PbHgS2 (I-42d)

This crystal was derived from PbZnTe2 (I-42d; itself made from CdZnTe2 by substitution) by replacing Te by S, then replacing Zn by Hg.

How was it computed?
VASP relaxed the cell in r2SCAN, with PBE PAW potentials (S, Hg, Pb_d), a 450 eV cutoff, Gaussian smearing of 0.02 eV. That geometry also served for the hybrid r2SCANh (VASP). A copy was also relaxed with PBEsol (VASP).

Computing times, on virtual CPUs of a shared Intel Xeon server
Method | k-points | One run
r2SCAN (VASP) | 5×5×5 | not given
r2SCAN (GPAW) | 5×5×5 | 4.1 min on 6 CPUs
PBEsol (VASP) | 5×5×5 | not given
MN15-L (VASP) | 5×5×5 | not given
SCAN (GPAW) | 5×5×5 | 5 min on 2 CPUs
r2SCANh (VASP) | 3×3×3 | not given
One run is the wall time to compute the 8-atom cell from scratch, at fixed geometry with those k-points, plus any analysis of its bands, orbitals and charges, which differs between methods.

A machine-learned potential finds that this structure, once disturbed, distorts and gains at least 79 meV per atom. The r2SCANh k-mesh misses a band edge, which was reached by a step of 0.39 eV along the r2SCAN bands. Spin-orbit coupling is left out of the properties listed below, though the crystal holds Hg and Pb. The formation energy's elemental references include the S8 molecule. r2SCANh is a global hybrid on r2SCAN.

Where are the atoms?
data_PbHgS2
_symmetry_space_group_name_H-M 'I-42d'
_symmetry_Int_Tables_number 122
_cell_length_a 7.043
_cell_length_b 7.043
_cell_length_c 8.713
_cell_angle_alpha 90
_cell_angle_beta 90
_cell_angle_gamma 90
loop_
_atom_site_label
_atom_site_fract_x
_atom_site_fract_y
_atom_site_fract_z
Hg1 0 0 0
S1 0.25 0.2821 0.375
Pb1 0 0 0.5

What is known of its stability?
At 0 K, the machine-learned potential PET-MAD-S 1.6 finds it unstable against strain.

What does the calculation predict?
Band gap (eV): r2SCAN gives 1.28, r2SCANh gives 1.77, PBEsol gives 0.95
Formation energy (eV/atom): r2SCAN gives −0.294, PBEsol gives −0.213
Volume per atom (Å³): r2SCAN gives 27.01, PBEsol gives 25.60
Harmonic-mean electron mass (m_e): r2SCAN gives 0.847

In r2SCAN the gap is indirect; the valence edge is mainly S p; the conduction edge is mainly Pb p and Hg s. The hybrid HSE06 in the program VASP has no result, as it relaxes the crystal to another structure.